Trigonal Ta2Te3S from first principles

This crystal was modelled from TaSe2 (P-3m1) by replacing 25% of the Se by S in an ordered pattern, then replacing Se by Te.

How was it computed?
PBE+D3(BJ): plane-wave DFT (VASP), gave the structure

Computing times, on virtual CPUs of a shared server
Method | k-points | One run
PBE+D3(BJ) (VASP) | 12×12×3 | not given
r2SCAN (GPAW) | 12×12×3 | 4.2 min on 2 CPUs
One run is the wall time to compute the 6-atom cell from scratch, at fixed geometry with those k-points, plus any analysis of its bands, orbitals and charges, which differs between methods.

The density of states is a broadened average over interpolated bands, and can be 20% or more from the value at the Fermi level itself. The formation energy's elemental references include the S8 molecule.

What does the calculation predict?
Method | Formation energy (eV/atom) | Volume per atom (Å³) | Density of states within 0.4 eV of E_F (states/eV per atom)
PBE+D3(BJ) | −0.495 | 23.74 | 0.58

It has no band gap in PBE+D3(BJ), and the states at the Fermi level are mainly Ta d. Local-orbital rev-vdW-DF2 in the program CP2K disagrees on the volume per atom, giving 25.57 Å³.

Where are the atoms?
Trigonal, P3m1 (No. 156), with a = 3.545 Å, c = 13.087 Å
S 1c (2/3, 1/3, 0.6305)
Te 1c (2/3, 1/3, 0.1336), 1b (1/3, 2/3, 0.8460), 1b (1/3, 2/3, 0.3769)
Ta 1a (0, 0, 0.9898), 1a (0, 0, 0.5232)